Computed properties of BaHfO2S (P4mm)

This crystal was built from BaTiO2S (Pm; itself made from BaTiO3 by substitution) by replacing Ti by Hf.

How was it computed?
PBE: plane-wave DFT (VASP), gave the structure

Computing times, on virtual CPUs of a shared server
Method | k-points | One run
PBE (VASP) | 7×10×7 | 3.7 min on 1 CPU
One run is the wall time to compute the 5-atom cell from scratch, at fixed geometry with those k-points, plus any analysis of its bands, orbitals and charges, which differs between methods.

The cell's proportions changed by 49% as it relaxed. The formation energy's elemental references include the S8 molecule.

What does the calculation predict?
Band gap (eV): PBE gives 2.82
Formation energy (eV/atom): PBE gives −2.816
Volume per atom (Å³): PBE gives 20.12
Harmonic-mean electron mass (m_e): PBE gives 0.571

In PBE the gap is nearly direct; the valence edge is mainly S p and O p; the conduction edge is mainly Hf d. The machine-learned potential SevenNet-l3i5 has no result, as it relaxes the parent to another structure.

Where are the atoms?
The crystal is tetragonal (P4mm). Its primitive cell in extended XYZ format, in Å:
5
Lattice="0 -0.0087 4.0396 -4.0395 0 0 0 -6.1658 -0.0134" pbc="T T T"
O -2.02 -3.446 4.016
O 0 -3.442 1.996
S -2.02 -0.478 2.003
Hf -2.02 -2.898 1.997
Ba 0 -5.304 4.012

Ba has 4 O at 2.74 and 4 S at 3.16 Å; Hf has 4 O at 2.09 and 1 S at 2.42 Å.